Relaxed structures: FeCoNi2

Biaxial strain was applied to FeCoNi2 in the (001) plane. Positive strain is tensile. Indices refer to the conventional cell of the ordered crystal (Pmma). On the cubic axes of the simpler crystal in which Co and Ni aren't told apart, (001) is of the type {110}. The atoms and the rest of the lattice relaxed, so that the only stress is the imposed one.

FeCoNi2 (Pmma), -1.6% biaxial strain in the (001) plane, spin-polarized, relaxed in PBEsol (VASP):
{"group": "Pmma", "cell": {"a": 4.841, "b": 3.419, "c": 4.997}, "sites": [["Co", "2d", 0, 0.5, 0.5], ["Fe", "2e", 0.25, 0, 0.2553], ["Ni", "2b", 0, 0.5, 0], ["Ni", "2e", 0.25, 0, 0.7528]]}

FeCoNi2 (Pmma), -0.8% biaxial strain in the (001) plane, spin-polarized, relaxed in PBEsol (VASP):
{"group": "Pmma", "cell": {"a": 4.88, "b": 3.447, "c": 4.965}, "sites": [["Co", "2d", 0, 0.5, 0.5], ["Fe", "2e", 0.25, 0, 0.2555], ["Ni", "2b", 0, 0.5, 0], ["Ni", "2e", 0.25, 0, 0.753]]}

FeCoNi2 (Pmma), +0.8% biaxial strain in the (001) plane, spin-polarized, relaxed in PBEsol (VASP):
{"group": "Pmma", "cell": {"a": 4.959, "b": 3.503, "c": 4.911}, "sites": [["Co", "2d", 0, 0.5, 0.5], ["Fe", "2e", 0.25, 0, 0.2559], ["Ni", "2b", 0, 0.5, 0], ["Ni", "2e", 0.25, 0, 0.7533]]}

FeCoNi2 (Pmma), +1.6% biaxial strain in the (001) plane, spin-polarized, relaxed in PBEsol (VASP):
{"group": "Pmma", "cell": {"a": 4.998, "b": 3.531, "c": 4.888}, "sites": [["Co", "2d", 0, 0.5, 0.5], ["Fe", "2e", 0.25, 0, 0.256], ["Ni", "2b", 0, 0.5, 0], ["Ni", "2e", 0.25, 0, 0.7535]]}

FeCoNi2 (Pmma), +1.6% biaxial strain in the (001) plane, other dimensions held, spin-polarized, relaxed in PBEsol (VASP):
{"group": "Pmma", "cell": {"a": 4.998, "b": 3.531, "c": 4.937}, "sites": [["Co", "2d", 0, 0.5, 0.5], ["Fe", "2e", 0.25, 0, 0.256], ["Ni", "2b", 0, 0.5, 0], ["Ni", "2e", 0.25, 0, 0.7533]]}
